Relaxed structures: La2FeAlSe6

In La2FeAlSe6, every Fe atom was replaced by Sc, Ti or Mn. Each began in the structure of La2FeAlSe6, and the atoms and the lattice relaxed within its symmetry.

La2FeAlSe6 (Fm-3m), spin-polarized, unstable to distortion according to a learned potential, relaxed in r2SCAN (VASP):
{"group": "Fm-3m", "cell": {"a": 9.843}, "sites": [["Al", "4b", 0, 0, 0.5], ["Fe", "4a", 0, 0, 0], ["La", "8c", 0.25, 0.25, 0.25], ["Se", "24e", 0, 0, 0.2512]]}

La2ScAlSe6 (Fm-3m), unstable to distortion according to a learned potential, relaxed in PBEsol (Quantum ESPRESSO):
{"group": "Fm-3m", "cell": {"a": 9.898}, "sites": [["Al", "4b", 0, 0, 0.5], ["La", "8c", 0.25, 0.25, 0.25], ["Sc", "4a", 0, 0, 0], ["Se", "24e", 0, 0, 0.2562]]}

La2TiAlSe6 (Fm-3m), unstable to distortion according to a learned potential, relaxed in PBEsol (Quantum ESPRESSO):
{"group": "Fm-3m", "cell": {"a": 9.76}, "sites": [["Al", "4b", 0, 0, 0.5], ["La", "8c", 0.25, 0.25, 0.25], ["Se", "24e", 0, 0, 0.2524], ["Ti", "4a", 0, 0, 0]]}

La2MnAlSe6 (Fm-3m), spin-polarized, unstable to distortion according to a learned potential, relaxed in PBEsol (Quantum ESPRESSO):
{"group": "Fm-3m", "cell": {"a": 9.712}, "sites": [["Al", "4b", 0, 0, 0.5], ["La", "8c", 0.25, 0.25, 0.25], ["Mn", "4a", 0, 0, 0], ["Se", "24e", 0, 0, 0.249]]}
